Relaxed structures: Sr2CuF6

One point defect at a time was put into Sr2CuF6: F vacancy (3-fold site); Cu vacancy; Sr vacancy. The perfect cell has 36 atoms. Its lattice was held, and the atoms relaxed.

A neutral F vacancy (3-fold site) in Sr2CuF6 (Cmce), 36-atom cell, spin-polarized, relaxed in PBEsol:
35
Lattice="0 5.7096 -5.7049 0 -5.7096 -5.7049 -8.1456 2.8548 0" pbc="T T T"
F -1.128 1.067 -10.397
F -4.021 1.447 -9.989
F -6.744 0.927 -9.413
Sr -2.566 -0.017 -8.584
Cu -0.001 -2.866 -8.524
Sr -5.453 2.797 -8.501
F -6.781 4.768 -7.729
F -1.293 1.844 -7.566
F -6.893 -0.983 -7.447
F -4.071 -1.441 -7.143
F -4.027 1.383 -7.146
F -4.104 4.218 -7.109
F -1.357 4.663 -6.794
F -1.282 -1.01 -6.688
F -6.766 1.972 -6.624
Sr -5.472 0.091 -5.752
Sr -2.64 -2.873 -5.744
Cu -0.019 -0.002 -5.688
Sr -2.591 2.871 -5.7
Sr -5.528 5.698 -5.699
F -1.403 0.895 -4.77
F -6.883 3.858 -4.7
F -4.269 -1.421 -4.311
F -4.107 1.486 -4.288
F -4.074 4.325 -4.27
F -6.891 0.956 -3.878
F -1.44 -1.94 -3.815
F -1.274 3.825 -3.847
Cu -0.056 -2.852 -2.877
Sr -2.679 -0.028 -2.86
Sr -5.533 2.869 -2.842
F -1.402 1.895 -1.952
F -4.097 1.369 -1.437
F -6.66 2.045 -0.78
Cu 0 0.036 -0.051

A neutral Cu vacancy in Sr2CuF6 (Cmce), 36-atom cell, spin-polarized, relaxed in PBEsol:
{"group": "P-1", "cell": {"a": 8.071, "b": 8.071, "c": 8.631, "alpha": 76.47, "beta": 76.47, "gamma": 89.95}, "sites": [["Cu", "1c", 0, 0.5, 0], ["Cu", "1d", 0.5, 0, 0], ["Cu", "1e", 0.5, 0.5, 0], ["F", "2i", 0.0365, 0.7203, 0.8572], ["F", "2i", 0.0706, 0.4094, 0.8132], ["F", "2i", 0.0875, 0.0907, 0.7107], ["F", "2i", 0.1289, 0.8704, 0.4966], ["F", "2i", 0.131, 0.3882, 0.4575], ["F", "2i", 0.2408, 0.5116, 0.0374], ["F", "2i", 0.2909, 0.9559, 0.1388], ["F", "2i", 0.3667, 0.6302, 0.5176], ["F", "2i", 0.387, 0.1221, 0.4702], ["F", "2i", 0.402, 0.0579, 0.8284], ["F", "2i", 0.4695, 0.2736, 0.1364], ["F", "2i", 0.4721, 0.5942, 0.1873], ["Sr", "2i", 0.148, 0.681, 0.3163], ["Sr", "2i", 0.1586, 0.1552, 0.319], ["Sr", "2i", 0.3138, 0.851, 0.682], ["Sr", "2i", 0.3294, 0.3242, 0.6457]]}

A neutral Sr vacancy in Sr2CuF6 (Cmce), 36-atom cell, spin-polarized, relaxed in PBEsol:
35
Lattice="0 5.7096 -5.7049 0 -5.7096 -5.7049 -8.1456 2.8548 0" pbc="T T T"
F -1.46 0.791 -10.792
F -4.05 1.498 -9.972
F -0.968 -1.535 -9.355
F -6.67 0.72 -9.417
Cu -0.01 2.827 -8.569
Sr -2.706 0.036 -8.48
Cu -8.122 0.065 -8.548
Sr -5.48 2.872 -8.51
F -6.606 5.108 -7.816
F -0.878 1.536 -7.658
F -7.053 -1.087 -7.6
F -4.353 1.249 -7.252
F -4.105 4.33 -7.254
F -4.158 -1.486 -7.076
F -7.197 1.795 -6.853
F -1.567 -0.742 -6.247
Sr -2.728 -2.849 -5.707
Sr -5.56 0.004 -5.701
Cu -8.14 2.837 -5.657
Sr -5.312 5.655 -5.705
F -6.564 3.58 -5.114
F -7.082 -1.837 -4.603
F -4.156 -1.44 -4.326
F -0.84 0.896 -4.346
F -4.298 1.255 -4.17
F -4.18 4.426 -4.063
F -7.199 1.137 -3.919
F -1.553 -2.269 -3.612
Sr -2.68 -0.014 -2.909
Sr -5.464 2.833 -2.898
F -1.436 2.231 -2.015
F -4.011 1.412 -1.437
F -0.873 -0.834 -1.349
F -6.573 2.088 -0.68
Cu -8.099 2.879 -0.063
